Relaxed structures: Sc2InAlN4

Biaxial strain was applied to Sc2InAlN4 in the (0001) plane. Positive strain is tensile. The atoms and the rest of the lattice relaxed, so that the only stress is the imposed one.

Sc2InAlN4 (R-3m), -1.2% biaxial strain in the (0001) plane, relaxed in PBEsol (VASP):
{"group": "R-3m", "cell": {"a": 3.107, "c": 30.542}, "sites": [["Al", "3a", 0, 0, 0], ["In", "3b", 0, 0, 0.5], ["N", "6c", 0, 0, 0.1209], ["N", "6c", 0, 0, 0.3702], ["Sc", "6c", 0, 0, 0.2538]]}

Sc2InAlN4 (R-3m), +1.2% biaxial strain in the (0001) plane, relaxed in PBEsol (VASP):
{"group": "R-3m", "cell": {"a": 3.182, "c": 30.188}, "sites": [["Al", "3a", 0, 0, 0], ["In", "3b", 0, 0, 0.5], ["N", "6c", 0, 0, 0.121], ["N", "6c", 0, 0, 0.3704], ["Sc", "6c", 0, 0, 0.2536]]}

Sc2InAlN4 (R-3m), +2.4% biaxial strain in the (0001) plane, relaxed in PBEsol (VASP):
{"group": "R-3m", "cell": {"a": 3.22, "c": 30.011}, "sites": [["Al", "3a", 0, 0, 0], ["In", "3b", 0, 0, 0.5], ["N", "6c", 0, 0, 0.121], ["N", "6c", 0, 0, 0.3706], ["Sc", "6c", 0, 0, 0.2536]]}

Sc2InAlN4 (R-3m), +2.4% biaxial strain in the (0001) plane, other dimensions held, relaxed in PBEsol (VASP):
{"group": "R-3m", "cell": {"a": 3.22, "c": 30.364}, "sites": [["Al", "3a", 0, 0, 0], ["In", "3b", 0, 0, 0.5], ["N", "6c", 0, 0, 0.121], ["N", "6c", 0, 0, 0.3706], ["Sc", "6c", 0, 0, 0.2536]]}
